Relaxed structures: KInS2

Films of KInS2 with (11-20) faces were cut to different thicknesses. Each has the bulk's composition, and bare surfaces. The in-plane lattice was held at the bulk's, and all atoms relaxed.

The (11-20) surface of KInS2 (R-3m), 3.9 Å film, relaxed in PBEsol (VASP):
8
Lattice="7.5684 0 0 -1.986 6.4148 0 0 0 14.9385" pbc="T T F"
K 3.784 0 6.299
S 0.926 1.988 6.364
S 4.656 4.426 6.364
In -0.993 3.207 7.412
In 0 0 7.527
S 5.649 1.219 8.575
K 2.791 3.207 8.64
S -0.067 5.196 8.575

The (11-20) surface of KInS2 (R-3m), 5.8 Å film, relaxed in r2SCAN (VASP):
12
Lattice="7.628 0.0039 0 -1.9984 6.4546 0 0 0 16.877" pbc="T T F"
K 3.814 0.002 6.081
S 0.794 1.681 6.418
S 4.836 4.778 6.418
In -0.999 3.227 6.85
In 0 0 8.439
S 5.426 1.472 8.439
K 2.815 3.229 8.439
S 0.203 4.987 8.439
In -0.999 3.227 10.027
S 0.794 1.681 10.459
S 4.836 4.778 10.459
K 3.814 0.002 10.796

The (11-20) surface of KInS2 (R-3m), 5.8 Å film, relaxed in PBEsol (VASP):
12
Lattice="7.5684 0 0 -1.986 6.4148 0 0 0 16.877" pbc="T T F"
K 3.784 0 6.115
S 0.786 1.653 6.43
S 4.797 4.762 6.43
In -0.993 3.207 6.864
In 0 0 8.439
S 5.365 1.46 8.439
K 2.791 3.207 8.439
S 0.217 4.955 8.439
In -0.993 3.207 10.013
S 0.786 1.653 10.447
S 4.797 4.762 10.447
K 3.784 0 10.762

The (11-20) surface of KInS2 (R-3m), 7.8 Å film, relaxed in r2SCAN (VASP):
16
Lattice="7.628 0.0039 0 -1.9984 6.4546 0 0 0 18.8155" pbc="T T F"
K 3.814 0.002 5.811
S 0.859 1.972 5.995
S 4.771 4.486 5.995
In -0.999 3.227 7.088
In 0 0 7.246
S 5.632 1.215 8.192
K 2.815 3.229 8.231
S -0.003 5.244 8.192
K 3.814 0.002 10.584
S 0.997 2.017 10.624
S 4.633 4.442 10.624
In -0.999 3.227 11.569
In 0 0 11.728
S 5.77 1.259 12.821
S -0.14 5.199 12.821
K 2.815 3.229 13.004

The (11-20) surface of KInS2 (R-3m), 7.8 Å film, relaxed in PBEsol (VASP):
16
Lattice="7.5684 0 0 -1.986 6.4148 0 0 0 18.8155" pbc="T T F"
K 3.784 0 5.886
S 0.853 1.958 6.023
S 4.729 4.457 6.023
In -0.993 3.207 7.124
In 0 0 7.289
S 5.581 1.203 8.236
K 2.791 3.207 8.222
S 0.002 5.211 8.236
K 3.784 0 10.594
S 0.995 2.004 10.58
S 4.588 4.411 10.58
In -0.993 3.207 11.527
In 0 0 11.692
S 5.722 1.25 12.793
S -0.14 5.165 12.793
K 2.791 3.207 12.93
